Relaxed structures: Pb6S5

Biaxial strain was applied to Pb6S5 in the (001) plane. Positive strain is tensile. The atoms and the rest of the lattice relaxed, so that the only stress is the imposed one.

Pb6S5 (C2/m), relaxed in HISS:
{"group": "C2/m", "cell": {"a": 7.16, "b": 12.415, "c": 7.211, "beta": 109.32}, "sites": [["Pb", "4i", 0.2435, 0.5, 0.2521], ["Pb", "8j", 0.2412, 0.3385, 0.7425], ["S", "2a", 0, 0, 0], ["S", "4g", 0, 0.3288, 0], ["S", "4h", 0, 0.1667, 0.5]]}

Pb6S5 (C2/m), -1% biaxial strain in the (001) plane, relaxed in r2SCAN:
{"group": "C2/m", "cell": {"a": 7.109, "b": 12.332, "c": 7.318, "beta": 108.95}, "sites": [["Pb", "4i", 0.2412, 0.5, 0.2513], ["Pb", "8j", 0.2392, 0.3398, 0.7414], ["S", "2a", 0, 0, 0], ["S", "4g", 0, 0.3266, 0], ["S", "4h", 0, 0.166, 0.5]]}

Pb6S5 (C2/m), -1% biaxial strain in the (001) plane, relaxed in PBEsol:
{"group": "C2/m", "cell": {"a": 7.01, "b": 12.169, "c": 7.236, "beta": 108.95}, "sites": [["Pb", "4i", 0.2396, 0.5, 0.2498], ["Pb", "8j", 0.2377, 0.3407, 0.7397], ["S", "2a", 0, 0, 0], ["S", "4g", 0, 0.3243, 0], ["S", "4h", 0, 0.1652, 0.5]]}

Pb6S5 (C2/m), -1% biaxial strain in the (001) plane, relaxed in HISS:
{"group": "C2/m", "cell": {"a": 7.084, "b": 12.298, "c": 7.283, "beta": 108.97}, "sites": [["Pb", "4i", 0.2425, 0.5, 0.2516], ["Pb", "8j", 0.2405, 0.339, 0.7424], ["S", "2a", 0, 0, 0], ["S", "4g", 0, 0.3278, 0], ["S", "4h", 0, 0.1664, 0.5]]}

Pb6S5 (C2/m), -1% biaxial strain in the (001) plane, relaxed in HSE06:
{"group": "C2/m", "cell": {"a": 7.113, "b": 12.335, "c": 7.305, "beta": 108.95}, "sites": [["Pb", "4i", 0.2423, 0.5, 0.2511], ["Pb", "8j", 0.2403, 0.3392, 0.7421], ["S", "2a", 0, 0, 0], ["S", "4g", 0, 0.3284, 0], ["S", "4h", 0, 0.1666, 0.5]]}

Pb6S5 (C2/m), +1% biaxial strain in the (001) plane, relaxed in r2SCAN:
{"group": "C2/m", "cell": {"a": 7.252, "b": 12.581, "c": 7.17, "beta": 109.74}, "sites": [["Pb", "4i", 0.2434, 0.5, 0.2527], ["Pb", "8j", 0.2408, 0.3388, 0.7417], ["S", "2a", 0, 0, 0], ["S", "4g", 0, 0.3285, 0], ["S", "4h", 0, 0.1664, 0.5]]}

Pb6S5 (C2/m), +1% biaxial strain in the (001) plane, relaxed in PBEsol:
{"group": "C2/m", "cell": {"a": 7.152, "b": 12.415, "c": 7.082, "beta": 109.75}, "sites": [["Pb", "4i", 0.242, 0.5, 0.2514], ["Pb", "8j", 0.2396, 0.3395, 0.7402], ["S", "2a", 0, 0, 0], ["S", "4g", 0, 0.3262, 0], ["S", "4h", 0, 0.1657, 0.5]]}

Pb6S5 (C2/m), +1% biaxial strain in the (001) plane, relaxed in HISS:
{"group": "C2/m", "cell": {"a": 7.228, "b": 12.547, "c": 7.142, "beta": 109.73}, "sites": [["Pb", "4i", 0.2445, 0.5, 0.2525], ["Pb", "8j", 0.2419, 0.338, 0.7426], ["S", "2a", 0, 0, 0], ["S", "4g", 0, 0.3299, 0], ["S", "4h", 0, 0.167, 0.5]]}

Pb6S5 (C2/m), +1% biaxial strain in the (001) plane, relaxed in HSE06:
{"group": "C2/m", "cell": {"a": 7.257, "b": 12.585, "c": 7.161, "beta": 109.71}, "sites": [["Pb", "4i", 0.2443, 0.5, 0.2521], ["Pb", "8j", 0.2417, 0.3382, 0.7423], ["S", "2a", 0, 0, 0], ["S", "4g", 0, 0.3306, 0], ["S", "4h", 0, 0.1673, 0.5]]}

Pb6S5 (C2/m), +2% biaxial strain in the (001) plane, relaxed in r2SCAN:
{"group": "C2/m", "cell": {"a": 7.324, "b": 12.706, "c": 7.098, "beta": 110.14}, "sites": [["Pb", "4i", 0.2445, 0.5, 0.2532], ["Pb", "8j", 0.2416, 0.3382, 0.742], ["S", "2a", 0, 0, 0], ["S", "4g", 0, 0.3295, 0], ["S", "4h", 0, 0.1667, 0.5]]}

Pb6S5 (C2/m), +2% biaxial strain in the (001) plane, relaxed in PBEsol:
{"group": "C2/m", "cell": {"a": 7.222, "b": 12.538, "c": 7.005, "beta": 110.18}, "sites": [["Pb", "4i", 0.2433, 0.5, 0.252], ["Pb", "8j", 0.2406, 0.3388, 0.7405], ["S", "2a", 0, 0, 0], ["S", "4g", 0, 0.3271, 0], ["S", "4h", 0, 0.1659, 0.5]]}

Pb6S5 (C2/m), +2% biaxial strain in the (001) plane, relaxed in HISS:
{"group": "C2/m", "cell": {"a": 7.299, "b": 12.671, "c": 7.072, "beta": 110.12}, "sites": [["Pb", "4i", 0.2455, 0.5, 0.2527], ["Pb", "8j", 0.2426, 0.3374, 0.7427], ["S", "2a", 0, 0, 0], ["S", "4g", 0, 0.3311, 0], ["S", "4h", 0, 0.1674, 0.5]]}

Pb6S5 (C2/m), +2% biaxial strain in the (001) plane, relaxed in HSE06:
{"group": "C2/m", "cell": {"a": 7.328, "b": 12.709, "c": 7.09, "beta": 110.11}, "sites": [["Pb", "4i", 0.2453, 0.5, 0.2525], ["Pb", "8j", 0.2424, 0.3376, 0.7425], ["S", "2a", 0, 0, 0], ["S", "4g", 0, 0.3317, 0], ["S", "4h", 0, 0.1677, 0.5]]}

Pb6S5 (C2/m), +2% biaxial strain in the (001) plane, other dimensions held, relaxed in r2SCAN:
{"group": "C2/m", "cell": {"a": 7.324, "b": 12.706, "c": 7.258, "beta": 109.69}, "sites": [["Pb", "4i", 0.2457, 0.5, 0.2513], ["Pb", "8j", 0.243, 0.3372, 0.7434], ["S", "2a", 0, 0, 0], ["S", "4g", 0, 0.3299, 0], ["S", "4h", 0, 0.1669, 0.5]]}

Pb6S5 (C2/m), +2% biaxial strain in the (001) plane, other dimensions held, relaxed in PBEsol:
{"group": "C2/m", "cell": {"a": 7.222, "b": 12.538, "c": 7.175, "beta": 109.7}, "sites": [["Pb", "4i", 0.2448, 0.5, 0.2506], ["Pb", "8j", 0.2425, 0.3376, 0.7425], ["S", "2a", 0, 0, 0], ["S", "4g", 0, 0.328, 0], ["S", "4h", 0, 0.1662, 0.5]]}

Pb6S5 (C2/m), +2% biaxial strain in the (001) plane, other dimensions held, relaxed in HISS:
{"group": "C2/m", "cell": {"a": 7.299, "b": 12.671, "c": 7.225, "beta": 109.73}, "sites": [["Pb", "4i", 0.2466, 0.5, 0.2506], ["Pb", "8j", 0.2437, 0.3366, 0.7439], ["S", "2a", 0, 0, 0], ["S", "4g", 0, 0.3312, 0], ["S", "4h", 0, 0.1675, 0.5]]}

Pb6S5 (C2/m), +2% biaxial strain in the (001) plane, other dimensions held, relaxed in HSE06:
{"group": "C2/m", "cell": {"a": 7.328, "b": 12.709, "c": 7.247, "beta": 109.7}, "sites": [["Pb", "4i", 0.2463, 0.5, 0.2502], ["Pb", "8j", 0.2436, 0.3367, 0.7436], ["S", "2a", 0, 0, 0], ["S", "4g", 0, 0.3318, 0], ["S", "4h", 0, 0.1678, 0.5]]}
